Na2InSbI6 (R3)

This crystal was derived from Na2InBiI6 (R3) by replacing Bi by Sb.

Method
Structure relaxed by HSE06 in our DFT code. Relaxed separately: r2SCAN (our DFT code), the machine-learned potential PET-OMAD-S and r2SCAN+D3(BJ) (our DFT code).

Computing times, on virtual CPUs of a shared AMD EPYC server
Method | k-points | One run
HSE06 (our DFT code) | 3×3×3 | 1.8 min on 2 CPUs
r2SCAN (our DFT code) | 4×4×4 | 97 s on 1 CPU
r2SCAN+D3(BJ) (our DFT code) | 4×4×4 | 99 s on 2 CPUs
TASK (VASP) | 4×4×4 | not given
DD-PBE0 (VASP) | 2×2×2 | not given
PET-OMAD-S | n/a | under 1 s on 1 CPU
One run is the wall time to compute the 10-atom cell from scratch, at fixed geometry with those k-points, plus any analysis of its bands, orbitals and charges, which differs between methods. One run of DD-PBE0 (VASP) leaves out the run for its permittivity. Semilocal runs correct the energies, forces and stresses of HSE06 (our DFT code) for a coarse k-mesh, and a single run's time leaves them out.

Spin-orbit coupling is left out of the properties listed below, though the crystal holds I and Sb. The formation energy's elemental references include the I2 molecule.

Properties
Property | Method and value
Band gap (eV) | HSE06 gives 1.88, r2SCAN gives 1.42, r2SCAN+D3(BJ) gives 1.31
Formation energy (eV/atom) | HSE06 gives −0.877, r2SCAN gives −0.969, PET-OMAD-S gives −0.846, r2SCAN+D3(BJ) gives −1.036
Volume per atom (Å³) | HSE06 gives 42.02, r2SCAN gives 41.27, PET-OMAD-S gives 39.83, r2SCAN+D3(BJ) gives 39.87
Bulk modulus (GPa) | PET-OMAD-S gives 14
Harmonic-mean hole mass (m_e) | r2SCAN gives 0.31
Shear modulus (GPa) | PET-OMAD-S gives 4
Debye temperature from elasticity (K) | PET-OMAD-S gives 94
Highest TO phonon at Γ (cm⁻¹) | HSE06 gives 144, r2SCAN gives 145, PET-OMAD-S gives 142

Stability
At 0 K, HSE06 finds no imaginary vibration at the zone centre.

Structure
Trigonal, R3 (No. 146, hexagonal axes), with a = 8.085 Å, c = 22.264 Å
Na 3a (0, 0, 0.0005), 3a (0, 0, 0.4855)
In 3a (0, 0, 0.1831)
I 9b (0.3406, 0.0236, 0.0845), 9b (0.0313, 0.6484, 0.2594)
Sb 3a (0, 0, 0.6748)

Na has 6 I at 3.23 to 3.37 Å; In has 6 I at 3.43 to 3.45 Å; Sb has 6 I at 2.99 to 3.08 Å.